Crystal record: MgZrCo (Cmcm)

The starting structure is a calculated one from the Alexandria database (agm005648732).

We optimised the atoms and lattice with plane-wave r2SCAN, keeping the symmetry. For comparison we relaxed it with the hybrid HSE06, PBEsol and the machine-learned potential PET-OMat-S.

Computing times, on virtual CPUs of a shared AMD EPYC server
Method | k-points | One run
r2SCAN | 12×9×12 | 95 s on 1 CPU
PBEsol | 12×9×12 | 83 s on 1 CPU
r2SCAN+rVV10 | 12×9×12 | 54 s on 1 CPU
HSE06 | 10×7×10 | 44 s on 8 CPUs
PET-OMat-S | n/a | under 1 s on 1 CPU
PBEsol+DMFT (w2dynamics) | 12×8×12 | not given
One run is the wall time to compute the 6-atom cell from scratch, at fixed geometry with those k-points, plus any analysis of its bands, orbitals and charges, which differs between methods. DMFT's k-points and times are for primitive cells, which can have fewer atoms, and one run covers its bands and all the iterations of its loop.

The properties listed below are for a state with no moment on Co. HSE06 tends to make a metal's bands too wide and its moments too large, so a GGA is often nearer to measurement. The density of states is a broadened average over interpolated bands, and can be 20% or more from the value at the Fermi level itself.

The crystal is orthorhombic, Cmcm (No. 63), with a = 3.164 Å, b = 17.376 Å, c = 4.012 Å. Its sites are Mg 4c (0, 0.1994, 3/4); Co 4c (0, 0.0498, 3/4); Zr 4c (0, 0.5774, 1/4).

Formation energy (eV/atom): r2SCAN gives −0.129, HSE06 gives −0.033, PBEsol gives −0.214, PET-OMat-S gives −0.216
Volume per atom (Å³): r2SCAN gives 18.38, HSE06 gives 18.41, PBEsol gives 18.03, PET-OMat-S gives 18.57
Bulk modulus (GPa): HSE06 gives 75, PBEsol gives 75, PET-OMat-S gives 70
Density of states at E_F (states/eV per atom): r2SCAN gives 0.62, HSE06 gives 0.43, PBEsol gives 0.70
Shear modulus (GPa): PBEsol gives 36, PET-OMat-S gives 21
Debye temperature from elasticity (K): PBEsol gives 329, PET-OMat-S gives 254
Highest phonon at Γ (cm⁻¹): r2SCAN gives 279, HSE06 gives 280, PBEsol gives 279, PET-OMat-S gives 271

It has no band gap in r2SCAN, and the states at the Fermi level are mainly Co d and Zr d. It has none in HSE06 either. The force field EAM disagrees on the bulk modulus, giving 100 GPa. Dynamical mean-field theory (PBEsol+DMFT in w2dynamics; U = 7.3 eV and J = 0.88 eV on Co d) describes the paramagnet at 600 K. Such results depend on U and J. The paramagnet is a Fermi liquid. It has a mass enhancement of 1.2 and no large unscreened d moment.

At 0 K, r2SCAN finds no imaginary vibration at the zone centre.